Computed properties of Tl2PdHgF6 (C2/m)

Tl2PdHgF6 was built from Tl2PdHgCl6 (C2/m) by replacing Cl by F.

We optimised the atoms and lattice with plane-wave r2SCAN in our DFT code, keeping the symmetry. We then ran the hybrid HSE06 (our DFT code) on the result. For comparison we relaxed it with PBEsol (our DFT code).

Computing times, on virtual CPUs of a shared AMD EPYC server
Method | k-points | One run
r2SCAN (our DFT code) | 6×6×5 | 73 s on 1 CPU
PBEsol (our DFT code) | 6×6×5 | 50 s on 1 CPU
mBEEF (VASP) | 6×6×5 | not given
r2SCAN+SOC (our DFT code) | 6×6×5 | 61 s on 2 CPUs
PBEsol0 (VASP) | 3×3×3 | not given
HSE06 (our DFT code) | 3×3×3 | 41 s on 1 CPU
One run is the wall time to compute the 10-atom cell from scratch, at fixed geometry with those k-points, plus any analysis of its bands, orbitals and charges, which differs between methods.

An atom moved by 0.8 Å as the cell relaxed, so its bonds may not be those that it was built with. The cell's proportions changed by 109% as it relaxed. Spin-orbit coupling is left out of the properties listed below, though the crystal holds Hg and Tl.

{"space_group": "C2/m (No. 12)", "abc_angstrom": [12.021, 6.082, 4.922], "angles": [90, 103.15, 90], "sites": [["F", "4i", 0.1695, 0, 0.2157], ["F", "8j", 0.4089, 0.2284, 0.2657], ["Pd", "2d", 0, 0.5, 0.5], ["Hg", "2a", 0, 0, 0], ["Tl", "4i", 0.7215, 0, 0.2262]]}

Hg has 6 F at 2.07 to 2.51 Å.

At 0 K, r2SCAN finds no imaginary vibration at the zone centre, though PBEsol finds almost no stiffness against one strain.

Property | Method and value
Band gap (eV) | r2SCAN gives 1.70, HSE06 gives 2.98, PBEsol gives 1.31
Formation energy (eV/atom) | r2SCAN gives −1.697, PBEsol gives −1.481
Volume per atom (Å³) | r2SCAN gives 17.52, PBEsol gives 17.42
Harmonic-mean electron mass (m_e) | r2SCAN gives 1.555, PBEsol gives 1.330
Harmonic-mean hole mass (m_e) | r2SCAN gives 1.39, PBEsol gives 1.35
Long-wavelength refractive index | r2SCAN gives 1.95, PBEsol gives 2.07

In r2SCAN the gap is indirect; the valence edge is mainly Pd d and Tl s; the conduction edge is mainly Pd d and F p.